Crystal record: Ge4S5Se3 (P3m1)

This crystal was derived from Sn4S5Se3 (P3m1; itself made from SnS2 by substitution) by replacing Sn by Ge.

How was it computed?
The geometry is from PBE+D3(BJ) (GPAW, 550 eV cutoff) under symmetry constraints.

Computing times, on virtual CPUs of a shared server
Method | k-points | One run
PBE+D3(BJ) (GPAW) | 10×10×2 | 2.4 min on 6 CPUs
One run is the wall time to compute the 12-atom cell from scratch, at fixed geometry with those k-points, plus any analysis of its bands, orbitals and charges, which differs between methods.

The density of states is a broadened average over interpolated bands, and can be 20% or more from the value at the Fermi level itself. The formation energy's elemental references include the S8 molecule.

Where are the atoms?
The crystal is trigonal (P3m1). Its primitive cell in POSCAR format:
Ge4S5Se3
1.0
3.4757 0 0
-1.7378 3.01 0
0 0 23.4035
S Se Ge
5 3 4
Direct
0.6667 0.3333 0.0638
0 0 0.1876
0.6667 0.3333 0.3057
0 0 0.6928
0.6667 0.3333 0.8109
0 0 0.4328
0.6667 0.3333 0.5657
0 0 0.9386
0.3333 0.6667 0.0046
0.3333 0.6667 0.2464
0.3333 0.6667 0.4992
0.3333 0.6667 0.7519

What does the calculation predict?
Property | PBE+D3(BJ)
Formation energy (eV/atom) | −0.283
Volume per atom (Å³) | 20.40
Density of states within 0.4 eV of E_F (states/eV per atom) | 0.18

It has no band gap in PBE+D3(BJ).